Computed properties of Rb2SrSnTe4 (I-42m)

The starting structure is a calculated one, made by putting other elements into a structure from the Materials Project or the Crystallography Open Database and relaxing it with the learned potential PET-OMat.

Method
HSE06: hybrid DFT (our DFT code), gave the structure
r2SCAN: meta-GGA DFT (our DFT code), relaxed for itself
r2SCAN+SOC: meta-GGA DFT (our DFT code), at the HSE06 geometry
SevenNet-0: machine-learned potential, relaxed for itself

Computing times, on virtual CPUs of a shared AMD EPYC server
Method | k-points | One run
HSE06 (our DFT code) | 4×4×4 | 60 s on 4 CPUs
r2SCAN (our DFT code) | 4×4×4 | 51 s on 1 CPU
SCAN+rVV10 (VASP) | 4×4×4 | not given
r2SCAN+SOC (our DFT code) | 4×4×4 | 56 s on 2 CPUs
SevenNet-0 | n/a | under 1 s on 1 CPU
One run is the wall time to compute the 8-atom cell from scratch, at fixed geometry with those k-points, plus any analysis of its bands, orbitals and charges, which differs between methods.

Properties
Band gap (eV): HSE06 gives 2.02, r2SCAN gives 1.48, r2SCAN+SOC gives 1.44
Formation energy (eV/atom): HSE06 gives −1.059, r2SCAN gives −1.123, SevenNet-0 gives −0.951
Volume per atom (Å³): HSE06 gives 40.19, r2SCAN gives 39.81, SevenNet-0 gives 40.27
Harmonic-mean electron mass (m_e): r2SCAN gives 0.431, r2SCAN+SOC gives 0.454
Harmonic-mean hole mass (m_e): r2SCAN gives 1.27, r2SCAN+SOC gives 0.67
Highest TO phonon at Γ (cm⁻¹): SevenNet-0 gives 144

In HSE06 the gap is direct.

Stability
At 0 K, PBEsol in our DFT code finds no imaginary vibration at the zone centre, though SevenNet-0 finds almost no stiffness against one strain.

Structure
data_Rb2SrSnTe4
_symmetry_space_group_name_H-M 'I-42m'
_symmetry_Int_Tables_number 121
_cell_length_a 8.923
_cell_length_b 8.923
_cell_length_c 8.077
_cell_angle_alpha 90
_cell_angle_beta 90
_cell_angle_gamma 90
loop_
_atom_site_label
_atom_site_fract_x
_atom_site_fract_y
_atom_site_fract_z
Rb1 0 0.5 0
Sr1 0 0 0
Sn1 0 0 0.5
Te1 0.3234 0.3234 0.2048

Sr has 4 Te at 3.26 Å; Sn has 4 Te at 2.78 Å.